Computed properties of RuCo3N (C2)

RuCo3N was modelled from RuFe3N (C2; itself made from Fe4N by substitution) by replacing Fe by Co.

We optimised the atoms and lattice with plane-wave PBE, keeping the symmetry. We then ran the hybrid HSE06 on the result. For comparison we relaxed it with the machine-learned potential PET-OMat-S.

Computing times, on virtual CPUs of a shared Intel Xeon (Granite Rapids) server
Method | k-points | One run
PBE | 6×6×8 | 78 s on 12 CPUs
HSE06 | 4×4×4 | 12 min on 8 CPUs
PET-OMat-S | n/a | under 1 s on 1 CPU
One run is the wall time to compute the 10-atom cell from scratch, at fixed geometry with those k-points, plus any analysis of its bands, orbitals and charges, which differs between methods.

A machine-learned potential finds that this structure, once disturbed, distorts and gains at least 78 meV per atom. The density of states is a broadened average over interpolated bands, and can be 20% or more from the value at the Fermi level itself. The spins were started parallel, and another order may lie lower.

data_RuCo3N
_symmetry_space_group_name_H-M 'C2'
_symmetry_Int_Tables_number 5
_cell_length_a 6.905
_cell_length_b 7.265
_cell_length_c 4.417
_cell_angle_alpha 90
_cell_angle_beta 93.32
_cell_angle_gamma 90
loop_
_atom_site_label
_atom_site_fract_x
_atom_site_fract_y
_atom_site_fract_z
N1 0 0.9972 0
N2 0 0.4257 0
Co1 0.222 0.3982 0.7652
Co2 0.4038 0.3556 0.2819
Co3 0.1167 0.5836 0.2963
Ru1 0.0913 0.2012 0.2678

Formation energy (eV/atom): PBE gives 0.325, PET-OMat-S gives 0.295
Spin moment per atom (μB): PBE gives 0.75, HSE06 gives 1.20
Volume per atom (Å³): PBE gives 11.06, PET-OMat-S gives 11.03
Density of states at E_F (states/eV per atom): PBE gives 1.26

It has no band gap in PBE, and the states at the Fermi level are mainly Co d. r2SCAN+rVV10 in a DFT program has no result, as it didn't converge within the allowed steps.

At 0 K, PET-OMat-S finds it unstable, with imaginary vibration at the zone centre (down to 138i cm⁻¹). In PBE it is unstable against its elements.